Cd8ZnHg3S2Se10 (P1)

This crystal was built from Cd4Hg2SSe5 (Cm; itself made from CdSe by substitution) by replacing 25% of the Hg by Zn in an ordered pattern.

r2SCAN: meta-GGA DFT (our DFT code), gave the structure
PBE: plane-wave DFT (our DFT code), relaxed for itself

Computing times, on virtual CPUs of a shared Intel Xeon (Granite Rapids) server
Method | k-points | One run
r2SCAN (our DFT code) | 3×3×2 | 3.4 min on 8 CPUs
r2SCAN (VASP) | 3×3×2 | not given
PBE (our DFT code) | 3×3×2 | 4.3 min on 4 CPUs
One run is the wall time to compute the 24-atom cell from scratch, at fixed geometry with those k-points, plus any analysis of its bands, orbitals and charges, which differs between methods.

Spin-orbit coupling is left out of the properties listed below, though the crystal holds Hg. The formation energy's elemental references include the S8 molecule.

The crystal is triclinic (P1). Its primitive cell in fractional coordinates:
a, b, c = 8.216, 8.578, 11.059 Å; α, β, γ = 112.81°, 82.23°, 74.89°
S 0.1421 0.8321 0.7375
S 0.1388 0.3344 0.7358
Se 0.4584 0.8344 0.397
Se 0.4738 0.3337 0.4053
Se 0.3452 0.6768 0.0286
Se 0.3569 0.1652 0.0083
Se 0.0377 0.6799 0.3476
Se 0.041 0.1472 0.3454
Se 0.8137 0.3341 0.073
Se 0.8077 0.8305 0.0658
Se 0.6992 0.6627 0.6747
Se 0.6934 0.1674 0.6822
Cd 0.7782 0.6734 0.227
Cd 0.7828 0.1626 0.2243
Cd 0.8989 0.8357 0.6159
Cd 0.8969 0.3291 0.6118
Cd 0.4357 0.6729 0.5573
Cd 0.435 0.1676 0.5591
Cd 0.1097 0.1622 0.8767
Cd 0.1127 0.6609 0.8807
Zn 0.2232 0.8332 0.2783
Hg 0.2201 0.334 0.2758
Hg 0.55 0.8284 0.943
Hg 0.5556 0.3416 0.9525

Method | Band gap (eV) | Formation energy (eV/atom) | Volume per atom (Å³)
r2SCAN | 0.67 | −0.644 | 27.86
PBE | 0.19 | −0.526 | 28.76

In r2SCAN the gap is direct in this ordered cell; the valence edge is mainly Se p; the conduction edge is mainly Cd s, Hg s and Se s.

At 0 K, the machine-learned potential PET-OMat-S+D3(BJ) finds no imaginary vibration at the zone centre.